Crystal record: CdZnSnSe4 (I-4)

The starting structure is a calculated one from the Alexandria database (agm005056311).

Method
The geometry is from HSE06 (VASP, 450 eV cutoff) under symmetry constraints. Values from r2SCAN (VASP) and the machine-learned potential PET-OMat-S follow a separate relaxation.

Computing times, on virtual CPUs of a shared Intel Xeon server
Method | k-points | One run
HSE06 (VASP) | 3×3×3 | not given
r2SCAN (VASP) | 7×7×7 | not given
TPSS (VASP) | 7×7×7 | not given
TASK (GPAW) | 7×7×7 | 8.5 min on 4 CPUs
PBE0 (VASP) | 3×3×3 | not given
PET-OMat-S | n/a | under 1 s on 1 CPU
One run is the wall time to compute the 7-atom cell from scratch, at fixed geometry with those k-points, plus any analysis of its bands, orbitals and charges, which differs between methods. Semilocal runs correct the energies, forces and stresses of HSE06 (VASP) and PBE0 (VASP) for a coarse k-mesh, and a single run's time leaves them out.

The HSE06 k-mesh is coarse, which can put its gap about 0.05 eV off.

Properties
Band gap (eV): HSE06 gives 1.85, r2SCAN gives 1.33
Formation energy (eV/atom): HSE06 gives −0.623, r2SCAN gives −0.625, PET-OMat-S gives −0.521
Volume per atom (Å³): HSE06 gives 27.73, r2SCAN gives 27.47, PET-OMat-S gives 28.48
Bulk modulus (GPa): PET-OMat-S gives 28
Harmonic-mean electron mass (m_e): HSE06 gives 0.161, r2SCAN gives 0.152
Harmonic-mean hole mass (m_e): HSE06 gives 0.35, r2SCAN gives 0.32

In HSE06 the gap is direct; the valence edge is mainly Se p; the conduction edge is mainly Se p, Se s and Sn s. PBE0 typically makes a semiconductor's gap 0.5 eV too wide. The hybrid PBE0 in the program VASP disagrees on the band gap, giving 2.46 eV. LDA in the program GPAW disagrees on the band gap, giving 0.73 eV.

Stability
At 0 K, PET-OMat-S finds no imaginary vibration in a supercell of 56 atoms.

Structure
data_CdZnSnSe4
_symmetry_space_group_name_H-M 'I-4'
_symmetry_Int_Tables_number 82
_cell_length_a 5.853
_cell_length_b 5.853
_cell_length_c 11.332
_cell_angle_alpha 90
_cell_angle_beta 90
_cell_angle_gamma 90
loop_
_atom_site_label
_atom_site_fract_x
_atom_site_fract_y
_atom_site_fract_z
Zn1 0.5 0 0.25
Se1 0.2314 0.2494 0.3604
Cd1 0 0 0
Sn1 0 0 0.5

Zn has 4 Se at 2.48 Å; Cd has 4 Se at 2.67 Å; Sn has 4 Se at 2.54 Å.